Relaxed structures: OsO3

In OsO3, one O atom in 24 was replaced by H, N or Cl. All runs used one cell of 32 atoms, in which the atoms and the lattice relaxed.

OsO3 (Pm-3m), relaxed in PBE:
{"group": "Pm-3m", "cell": {"a": 3.757}, "sites": [["O", "3c", 0, 0.5, 0.5], ["Os", "1b", 0.5, 0.5, 0.5]]}

H substituting for O in OsO3 (Pm-3m), 1 in 24, relaxed in PBE:
32
Lattice="5.3156 -5.3164 0.0002 5.3045 5.3053 0.0024 0.0018 0.0016 7.5071" pbc="T T T"
O 2.648 -2.64 0.007
O 0.015 -0.01 0.015
H 1.463 -1.287 1.82
O 6.589 -3.968 1.869
O 4.011 -1.375 1.869
O 6.719 -1.253 1.871
Os 5.3 0.005 1.868
Os 10.574 0.015 1.878
O 3.902 1.244 1.865
O 9.151 1.177 1.949
O 6.517 1.456 1.867
Os 2.656 2.637 1.868
Os 7.953 2.651 1.874
O 4.121 3.856 1.867
O 2.587 -2.572 3.732
O 0.087 -0.074 3.727
O 5.311 0.002 3.743
O 2.656 2.651 3.743
O 6.639 -3.981 5.624
Os 7.972 -2.658 5.622
Os 2.653 -2.641 5.623
O 3.995 -1.332 5.623
O 6.651 -1.322 5.618
Os 0.017 -0.006 5.626
Os 5.317 0 5.621
O 3.98 1.323 5.625
O 6.635 1.336 5.623
O 9.289 1.318 5.58
O 3.992 3.978 5.624
O 1.342 -1.317 5.667
O 7.967 -2.661 7.502
O 5.316 -0.003 7.5

N substituting for O in OsO3 (Pm-3m), 1 in 24, relaxed in PBE:
{"group": "P4/mmm", "cell": {"a": 7.521, "c": 7.509}, "sites": [["N", "1b", 0, 0, 0.5], ["O", "1a", 0, 0, 0], ["O", "1c", 0.5, 0.5, 0], ["O", "1d", 0.5, 0.5, 0.5], ["O", "2e", 0, 0.5, 0.5], ["O", "2f", 0, 0.5, 0], ["O", "8s", 0, 0.2518, 0.2492], ["O", "8t", 0.2503, 0.5, 0.2503], ["Os", "2g", 0, 0, 0.257], ["Os", "2h", 0.5, 0.5, 0.2501], ["Os", "4i", 0, 0.5, 0.2503]]}

Cl substituting for O in OsO3 (Pm-3m), 1 in 24, relaxed in PBE:
{"group": "Amm2", "cell": {"a": 7.555, "b": 10.658, "c": 10.466}, "sites": [["Cl", "2b", 0.5, 0, 0.6508], ["O", "2a", 0, 0, 0.2548], ["O", "2a", 0, 0, 0.8139], ["O", "2b", 0.5, 0, 0.2506], ["O", "4d", 0, 0.2278, 0.9764], ["O", "4e", 0.5, 0.2368, 0.52], ["O", "8f", 0.1961, 0.1289, 0.6284], ["O", "8f", 0.2479, 0.1243, 0.1263], ["O", "8f", 0.2525, 0.1246, 0.3787], ["O", "8f", 0.2879, 0.1254, 0.8727], ["Os", "4c", 0.2308, 0, 0.7544], ["Os", "4c", 0.2501, 0, 0.2526], ["Os", "8f", 0.2486, 0.2497, 0.0024]]}
